Relaxed structures: Al8Se7S

One point defect at a time was put into Al8Se7S: S-on-Se antisite (site 1 of 7); Se vacancy (site 3 of 7); Li interstitial. The perfect cell has 32 atoms. Its lattice was held, and the atoms relaxed.

A neutral S-on-Se antisite (site 1 of 7) in Al8Se7S (Cm), 32-atom cell, relaxed in PBE+D3(BJ):
32
Lattice="1.2495 -3.7108 -6.2937 -1.2495 -3.7108 6.2937 -16.5366 1.8554 0.0108" pbc="T T T"
Al -8.804 -3.708 -3.925
Al -6.29 -3.707 -3.426
Al -0.61 -1.856 -3.375
Se -10.169 -1.855 -3.096
Al -14.637 -3.71 -2.852
Al -14.636 0.001 -2.84
Se -1.987 -3.712 -2.575
Se -5.34 -1.856 -2.138
S -13.852 -1.858 -1.637
Al -9.431 -5.566 -0.762
Al -9.432 -1.856 -0.765
Al -6.916 -5.566 -0.263
Al -6.916 -1.856 -0.268
Al -1.243 -3.675 -0.234
Al -1.244 -0.036 -0.234
Se -10.809 -3.711 0.041
Se -10.808 0 0.041
Al -15.256 -5.576 0.229
Al -15.256 -1.845 0.229
Se -2.583 -5.567 0.583
S -2.44 -1.856 0.613
Se -5.952 -3.708 1.005
Se -5.953 -0.003 1.005
Se -14.333 -3.71 1.536
Se -14.308 0 1.545
Al -10.053 -3.714 2.368
Al -7.538 -3.715 2.867
Al -1.859 -1.856 2.877
Se -11.41 -1.856 3.199
Se -3.236 -3.71 3.719
Se -6.601 -1.855 4.151
S -15.101 -1.852 4.657

A neutral Se vacancy (site 3 of 7) in Al8Se7S (Cm), 32-atom cell, relaxed in PBE+D3(BJ):
31
Lattice="1.2495 -3.7108 -6.2937 -1.2495 -3.7108 6.2937 -16.5366 1.8554 0.0108" pbc="T T T"
Al -8.73 -3.71 -3.91
Al -6.24 -3.711 -3.413
Al -0.629 -1.857 -3.378
Se -10.073 -1.844 -3.075
Al -14.646 -3.712 -2.842
Al -14.654 0.001 -2.838
Se -2.004 -3.713 -2.578
Se -5.386 -1.828 -2.136
S -13.859 -1.854 -1.636
Al -9.406 -5.493 -0.721
Al -9.406 -1.928 -0.721
Al -1.247 -3.71 -0.255
Al -6.888 -5.335 -0.127
Al -6.888 -2.086 -0.128
Se -10.912 -3.71 0.016
Se -10.707 0 0.048
Al -15.28 -5.568 0.226
Al -15.263 -1.853 0.23
Se -2.616 -5.558 0.581
Se -2.619 -1.865 0.582
Se -5.993 0 0.967
Se -14.344 -3.715 1.545
Se -14.33 0.004 1.542
Al -10.004 -3.711 2.29
Al -7.432 -3.711 2.611
Al -1.873 -1.855 2.914
Se -11.322 -1.866 3.218
Se -3.265 -3.71 3.701
Se -6.637 -1.883 4.158
S -15.113 -1.857 4.661
Al -2.522 -3.713 6.033

A neutral Li interstitial in Al8Se7S (Cm), 32-atom cell, relaxed in PBE+D3(BJ):
33
Lattice="1.2495 -3.7108 -6.2937 -1.2495 -3.7108 6.2937 -16.5366 1.8554 0.0108" pbc="T T T"
Al -8.842 -3.712 -3.931
Al -6.341 -3.709 -3.427
Al -0.566 -1.904 -3.341
Se -10.198 -1.86 -3.104
Al -14.591 -3.696 -2.825
Al -14.594 -0.01 -2.823
Se -2.031 -3.712 -2.591
Se -5.405 -1.838 -2.136
S -13.781 -1.852 -1.628
Al -9.49 -5.548 -0.764
Al -9.493 -1.88 -0.766
Li -3.974 0.003 -0.775
Al -1.172 -3.712 -0.304
Al -6.999 -5.52 -0.248
Al -7 -1.901 -0.25
Se -10.894 -3.715 0.023
Se -10.835 -0.003 0.038
Al -15.121 -5.563 0.245
Al -15.206 -1.853 0.215
Se -2.514 -5.582 0.585
Se -2.513 -1.841 0.583
Se -5.938 -3.71 1.016
Se -6.014 -0.001 0.984
Se -14.28 -3.688 1.562
Se -14.276 -0.017 1.56
Al -10.108 -3.715 2.334
Al -7.608 -3.712 2.807
Al -1.813 -1.807 2.951
Se -11.441 -1.857 3.192
Se -3.169 -3.71 3.741
Se -6.657 -1.871 4.157
S -15.037 -1.853 4.642
Al -2.311 -3.711 6.066
